Relaxed structures: CaAg

The outermost plane of Ag on both faces of a (001) film of CaAg was replaced by Zn, Ga or Au. The film has 12 atoms in its cell. They relaxed, at the in-plane lattice that an earlier step gave it.

A (001) film of CaAg, about 14 Å thick, relaxed in PBEsol (GPAW):
12
Lattice="5.9211 0.0052 0 -1.384 3.7993 0 0 0 24.4274" pbc="T T F"
Ag 0.152 2.207 6.539
Ca 3.109 3.284 6.508
Ag 4.448 1.62 8.727
Ca 1.486 0.541 8.767
Ca 3.053 3.264 11.045
Ag 0.063 2.175 11.061
Ca 1.484 0.541 13.383
Ag 4.474 1.63 13.367
Ag 0.089 2.184 15.701
Ca 3.051 3.263 15.661
Ca 1.428 0.52 17.92
Ag 4.385 1.597 17.888

A (001) film of CaAg, about 14 Å thick, with Zn for the outermost Ag, relaxed in PBEsol (GPAW):
12
Lattice="5.9211 0.0052 0 -1.384 3.7993 0 0 0 24.4117" pbc="T T F"
Ca 3.043 3.26 6.516
Zn 0.092 2.185 6.585
Ag 4.483 1.633 8.683
Ca 1.505 0.548 8.789
Ca 3.059 3.266 11.045
Ag 0.069 2.177 11.053
Ca 1.478 0.538 13.367
Ag 4.468 1.627 13.358
Ca 3.032 3.256 15.623
Ag 0.054 2.171 15.728
Zn 4.445 1.619 17.827
Ca 1.494 0.544 17.896

A (001) film of CaAg, about 14 Å thick, with Ga for the outermost Ag, relaxed in PBEsol (GPAW):
12
Lattice="5.9211 0.0052 0 -1.384 3.7993 0 0 0 24.4117" pbc="T T F"
Ca 3.009 3.248 6.446
Ga 0.04 2.166 6.59
Ag 4.479 1.632 8.704
Ca 1.518 0.553 8.769
Ag 0.071 2.178 11.044
Ca 3.055 3.264 11.057
Ca 1.482 0.54 13.355
Ag 4.466 1.627 13.367
Ca 3.019 3.251 15.643
Ag 0.058 2.173 15.707
Ga 4.497 1.638 17.821
Ca 1.528 0.557 17.966

A (001) film of CaAg, about 14 Å thick, with Au for the outermost Ag, relaxed in PBEsol (GPAW):
12
Lattice="5.9211 0.0052 0 -1.384 3.7993 0 0 0 24.4117" pbc="T T F"
Ca 3.158 3.302 6.484
Au 0.192 2.222 6.615
Ca 1.487 0.542 8.713
Ag 4.422 1.611 8.755
Ca 3.048 3.262 11.047
Ag 0.061 2.174 11.05
Ca 1.489 0.542 13.365
Ag 4.476 1.631 13.361
Ag 0.115 2.194 15.657
Ca 3.051 3.263 15.699
Au 4.345 1.583 17.796
Ca 1.379 0.502 17.928
